Relaxed structures: AgCuHgGeTe4

In AgCuHgGeTe4, one Hg atom in 5 was replaced by Na, Ga or Cd. All runs used one cell of 40 atoms, in which the atoms and the lattice relaxed.

AgCuHgGeTe4 (I-4), relaxed in vdW-DF2 (VASP):
{"group": "I-4", "cell": {"a": 6.647, "c": 12.623}, "sites": [["Ag", "2a", 0, 0, 0], ["Cu", "2b", 0, 0, 0.5], ["Ge", "2c", 0, 0.5, 0.25], ["Hg", "2d", 0, 0.5, 0.75], ["Te", "8g", 0.2204, 0.7475, 0.3834]]}

AgCuHgGeTe4 (I-4), relaxed in HSE06 (VASP):
{"group": "I-4", "cell": {"a": 6.255, "c": 12.284}, "sites": [["Ag", "2a", 0, 0, 0], ["Cu", "2b", 0, 0, 0.5], ["Ge", "2c", 0, 0.5, 0.25], ["Hg", "2d", 0, 0.5, 0.75], ["Te", "8g", 0.2194, 0.7429, 0.3793]]}

Na substituting for Hg in AgCuHgGeTe4 (I-4), 1 in 5, relaxed in r2SCAN (our DFT code):
{"group": "I-4", "cell": {"a": 14.228, "c": 12.051}, "sites": [["Ag", "2d", 0, 0.5, 0.75], ["Ag", "8g", 0.0996, 0.8014, 0.2487], ["Cu", "2c", 0, 0.5, 0.25], ["Cu", "8g", 0.1011, 0.7983, 0.7516], ["Ge", "2b", 0, 0, 0.5], ["Ge", "8g", 0.0987, 0.3043, 0.9976], ["Hg", "8g", 0.1029, 0.2977, 0.5001], ["Na", "2a", 0, 0, 0], ["Te", "8g", 0.0391, 0.6448, 0.1323], ["Te", "8g", 0.0467, 0.1709, 0.8655], ["Te", "8g", 0.0556, 0.1365, 0.3662], ["Te", "8g", 0.0578, 0.6565, 0.6313], ["Te", "8g", 0.2355, 0.2478, 0.1314]]}

Na substituting for Hg in AgCuHgGeTe4 (I-4), 1 in 5, relaxed in PBEsol (our DFT code):
{"group": "I-4", "cell": {"a": 14.091, "c": 11.941}, "sites": [["Ag", "2d", 0, 0.5, 0.75], ["Ag", "8g", 0.0992, 0.8012, 0.2487], ["Cu", "2c", 0, 0.5, 0.25], ["Cu", "8g", 0.1017, 0.7983, 0.7518], ["Ge", "2b", 0, 0, 0.5], ["Ge", "8g", 0.0986, 0.3052, 0.9976], ["Hg", "8g", 0.1029, 0.2972, 0.5], ["Na", "2a", 0, 0, 0], ["Te", "8g", 0.041, 0.6447, 0.1337], ["Te", "8g", 0.047, 0.1707, 0.8633], ["Te", "8g", 0.0557, 0.1379, 0.3646], ["Te", "8g", 0.0561, 0.6566, 0.6332], ["Te", "8g", 0.2368, 0.2484, 0.1328]]}

Na substituting for Hg in AgCuHgGeTe4 (I-4), 1 in 5, relaxed in vdW-DF2 (VASP):
{"group": "I-4", "cell": {"a": 14.9, "c": 12.557}, "sites": [["Ag", "2d", 0, 0.5, 0.75], ["Ag", "8g", 0.101, 0.8021, 0.2494], ["Cu", "2c", 0, 0.5, 0.25], ["Cu", "8g", 0.0994, 0.7988, 0.7526], ["Ge", "2b", 0, 0, 0.5], ["Ge", "8g", 0.099, 0.3025, 0.9981], ["Hg", "8g", 0.1011, 0.2987, 0.4989], ["Na", "2a", 0, 0, 0], ["Te", "8g", 0.0387, 0.6455, 0.1339], ["Te", "8g", 0.0459, 0.1671, 0.8679], ["Te", "8g", 0.0554, 0.1361, 0.3652], ["Te", "8g", 0.0598, 0.656, 0.6328], ["Te", "8g", 0.2361, 0.2464, 0.1322]]}

Na substituting for Hg in AgCuHgGeTe4 (I-4), 1 in 5, relaxed in HSE06 (VASP):
{"group": "I-4", "cell": {"a": 14.198, "c": 12.09}, "sites": [["Ag", "2d", 0, 0.5, 0.75], ["Ag", "8g", 0.0995, 0.8013, 0.2496], ["Cu", "2c", 0, 0.5, 0.25], ["Cu", "8g", 0.1011, 0.7977, 0.7524], ["Ge", "2b", 0, 0, 0.5], ["Ge", "8g", 0.0986, 0.3055, 0.9968], ["Hg", "8g", 0.1037, 0.2976, 0.499], ["Na", "2a", 0, 0, 0], ["Te", "8g", 0.0391, 0.6458, 0.1307], ["Te", "8g", 0.0482, 0.1721, 0.8665], ["Te", "8g", 0.0552, 0.1359, 0.3681], ["Te", "8g", 0.0564, 0.656, 0.6294], ["Te", "8g", 0.2349, 0.2491, 0.1288]]}

Ga substituting for Hg in AgCuHgGeTe4 (I-4), 1 in 5, relaxed in r2SCAN (our DFT code):
{"group": "I-4", "cell": {"a": 14.101, "c": 12.195}, "sites": [["Ag", "2d", 0, 0.5, 0.75], ["Ag", "8g", 0.099, 0.8009, 0.247], ["Cu", "2c", 0, 0.5, 0.25], ["Cu", "8g", 0.0995, 0.8035, 0.7508], ["Ga", "2a", 0, 0, 0], ["Ge", "2b", 0, 0, 0.5], ["Ge", "8g", 0.1018, 0.2985, 0.0023], ["Hg", "8g", 0.098, 0.3015, 0.5026], ["Te", "8g", 0.0379, 0.6443, 0.1311], ["Te", "8g", 0.0421, 0.1527, 0.8743], ["Te", "8g", 0.0541, 0.1393, 0.3699], ["Te", "8g", 0.0648, 0.6554, 0.635], ["Te", "8g", 0.2401, 0.2449, 0.135]]}

Ga substituting for Hg in AgCuHgGeTe4 (I-4), 1 in 5, relaxed in PBEsol (our DFT code):
{"group": "I-4", "cell": {"a": 13.986, "c": 12.051}, "sites": [["Ag", "2d", 0, 0.5, 0.75], ["Ag", "8g", 0.099, 0.801, 0.2462], ["Cu", "2c", 0, 0.5, 0.25], ["Cu", "8g", 0.0993, 0.8032, 0.7511], ["Ga", "2a", 0, 0, 0], ["Ge", "2b", 0, 0, 0.5], ["Ge", "8g", 0.102, 0.2993, 0.0023], ["Hg", "8g", 0.0985, 0.3008, 0.5024], ["Te", "8g", 0.0394, 0.6442, 0.1324], ["Te", "8g", 0.0425, 0.1528, 0.8728], ["Te", "8g", 0.054, 0.1404, 0.3678], ["Te", "8g", 0.0627, 0.6556, 0.6365], ["Te", "8g", 0.2414, 0.2452, 0.1368]]}

Ga substituting for Hg in AgCuHgGeTe4 (I-4), 1 in 5, relaxed in vdW-DF2 (VASP):
{"group": "I-4", "cell": {"a": 14.803, "c": 12.668}, "sites": [["Ag", "2d", 0, 0.5, 0.75], ["Ag", "8g", 0.0989, 0.8005, 0.2474], ["Cu", "2c", 0, 0.5, 0.25], ["Cu", "8g", 0.0996, 0.8036, 0.7501], ["Ga", "2a", 0, 0, 0], ["Ge", "2b", 0, 0, 0.5], ["Ge", "8g", 0.1018, 0.298, 0.0022], ["Hg", "8g", 0.0982, 0.3016, 0.5029], ["Te", "8g", 0.0371, 0.6445, 0.1321], ["Te", "8g", 0.0424, 0.1526, 0.8732], ["Te", "8g", 0.0539, 0.1389, 0.369], ["Te", "8g", 0.0655, 0.655, 0.6362], ["Te", "8g", 0.2394, 0.2448, 0.1362]]}

Ga substituting for Hg in AgCuHgGeTe4 (I-4), 1 in 5, relaxed in HSE06 (VASP):
{"group": "I-4", "cell": {"a": 14.001, "c": 12.307}, "sites": [["Ag", "2d", 0, 0.5, 0.75], ["Ag", "8g", 0.0995, 0.8012, 0.2482], ["Cu", "2c", 0, 0.5, 0.25], ["Cu", "8g", 0.0993, 0.8032, 0.7499], ["Ga", "2a", 0, 0, 0], ["Ge", "2b", 0, 0, 0.5], ["Ge", "8g", 0.1018, 0.2978, 0.003], ["Hg", "8g", 0.0975, 0.302, 0.5017], ["Te", "8g", 0.0371, 0.6461, 0.1295], ["Te", "8g", 0.0435, 0.1534, 0.8765], ["Te", "8g", 0.0529, 0.1386, 0.372], ["Te", "8g", 0.0663, 0.6535, 0.6321], ["Te", "8g", 0.2399, 0.245, 0.1325]]}

Cd substituting for Hg in AgCuHgGeTe4 (I-4), 1 in 5, relaxed in r2SCAN (our DFT code):
{"group": "I-4", "cell": {"a": 14.153, "c": 12.154}, "sites": [["Ag", "2d", 0, 0.5, 0.75], ["Ag", "8g", 0.0999, 0.8001, 0.25], ["Cd", "2a", 0, 0, 0], ["Cu", "2c", 0, 0.5, 0.25], ["Cu", "8g", 0.1003, 0.7999, 0.7496], ["Ge", "2b", 0, 0, 0.5], ["Ge", "8g", 0.1001, 0.2996, 0.0002], ["Hg", "8g", 0.0997, 0.3004, 0.5001], ["Te", "8g", 0.0381, 0.645, 0.1324], ["Te", "8g", 0.0445, 0.1613, 0.8681], ["Te", "8g", 0.0552, 0.1384, 0.368], ["Te", "8g", 0.0622, 0.6549, 0.6321], ["Te", "8g", 0.2386, 0.2448, 0.1324]]}

Cd substituting for Hg in AgCuHgGeTe4 (I-4), 1 in 5, relaxed in PBEsol (our DFT code):
{"group": "I-4", "cell": {"a": 14.011, "c": 12.045}, "sites": [["Ag", "2d", 0, 0.5, 0.75], ["Ag", "8g", 0.0999, 0.8002, 0.2498], ["Cd", "2a", 0, 0, 0], ["Cu", "2c", 0, 0.5, 0.25], ["Cu", "8g", 0.1002, 0.7999, 0.7497], ["Ge", "2b", 0, 0, 0.5], ["Ge", "8g", 0.1001, 0.2996, 0.0003], ["Hg", "8g", 0.0998, 0.3002, 0.5001], ["Te", "8g", 0.0396, 0.645, 0.1339], ["Te", "8g", 0.0446, 0.1599, 0.8666], ["Te", "8g", 0.0551, 0.1398, 0.3663], ["Te", "8g", 0.0607, 0.6548, 0.6336], ["Te", "8g", 0.24, 0.2449, 0.134]]}

Cd substituting for Hg in AgCuHgGeTe4 (I-4), 1 in 5, relaxed in vdW-DF2 (VASP):
{"group": "I-4", "cell": {"a": 14.839, "c": 12.646}, "sites": [["Ag", "2d", 0, 0.5, 0.75], ["Ag", "8g", 0.1, 0.8002, 0.2497], ["Cd", "2a", 0, 0, 0], ["Cu", "2c", 0, 0.5, 0.25], ["Cu", "8g", 0.1003, 0.8004, 0.7496], ["Ge", "2b", 0, 0, 0.5], ["Ge", "8g", 0.1001, 0.2989, 0.0002], ["Hg", "8g", 0.0994, 0.3007, 0.5006], ["Te", "8g", 0.0375, 0.6451, 0.1333], ["Te", "8g", 0.0442, 0.1602, 0.8679], ["Te", "8g", 0.0548, 0.1381, 0.3672], ["Te", "8g", 0.0634, 0.6546, 0.6335], ["Te", "8g", 0.2381, 0.2449, 0.1337]]}

Cd substituting for Hg in AgCuHgGeTe4 (I-4), 1 in 5, relaxed in HSE06 (VASP):
{"group": "I-4", "cell": {"a": 14.022, "c": 12.259}, "sites": [["Ag", "2d", 0, 0.5, 0.75], ["Ag", "8g", 0.0995, 0.8012, 0.2484], ["Cd", "2a", 0, 0, 0], ["Cu", "2c", 0, 0.5, 0.25], ["Cu", "8g", 0.101, 0.7999, 0.7499], ["Ge", "2b", 0, 0, 0.5], ["Ge", "8g", 0.1, 0.3005, 0.0003], ["Hg", "8g", 0.1, 0.2998, 0.5009], ["Te", "8g", 0.0368, 0.6465, 0.1293], ["Te", "8g", 0.0457, 0.1644, 0.8713], ["Te", "8g", 0.0534, 0.1365, 0.3707], ["Te", "8g", 0.0634, 0.6535, 0.6294], ["Te", "8g", 0.2368, 0.2477, 0.1298]]}
